AlNbO4 (Pnc2)

The starting structure is that of GeO2 (Pbcn), with Ge replaced by equal parts of Al and Nb in one ordered arrangement.

Structure relaxed by PBEsol in a DFT program. Also run on that structure: the hybrid HSEsol and r2SCAN. Relaxed separately: the machine-learned potential MACE-MPA-0+D3(BJ).

Computing times, on virtual CPUs of a shared Intel Xeon (Granite Rapids) server
Method | k-points | One run
PBEsol | 6×6×5 | 92 s on 1 CPU
r2SCAN | 6×6×5 | 55 s on 1 CPU
HSEsol | 3×3×3 | 54 s on 1 CPU
MACE-MPA-0+D3(BJ) | n/a | under 1 s on 1 CPU
One run is the wall time to compute the 12-atom cell from scratch, at fixed geometry with those k-points, plus any analysis of its bands, orbitals and charges, which differs between methods.

Orthorhombic, Pnc2 (No. 30), with a = 4.822 Å, b = 4.601 Å, c = 5.445 Å
O 4c (0.674, 0.234, 0.104), 4c (0.182, 0.284, 0.381)
Al 2b (1/2, 0, 0.836)
Nb 2a (0, 0, 0.193)

Nb has 6 O at 1.88 to 2.16 Å; Al has 6 O at 1.84 to 2.00 Å.

Property | Method and value
Band gap (eV) | PBEsol gives 3.13, HSEsol gives 4.63, r2SCAN gives 3.56
Formation energy (eV/atom) | PBEsol gives −2.858, MACE-MPA-0+D3(BJ) gives −2.916
Volume per atom (Å³) | PBEsol gives 10.07, MACE-MPA-0+D3(BJ) gives 10.30
Bulk modulus (GPa) | PBEsol gives 200, MACE-MPA-0+D3(BJ) gives 181
Harmonic-mean hole mass (m_e) | r2SCAN gives 2.02
Shear modulus (GPa) | PBEsol gives 80, MACE-MPA-0+D3(BJ) gives 72
Highest TO phonon at Γ (cm⁻¹) | PBEsol gives 865, MACE-MPA-0+D3(BJ) gives 849

In PBEsol the gap is indirect; the valence edge is mainly O p; the conduction edge is mainly Nb d.

A sample of this composition has been made, with a cell that fits C2/m (Powder Diffraction, 1991).

At 0 K, PBEsol finds no imaginary vibration at the zone centre.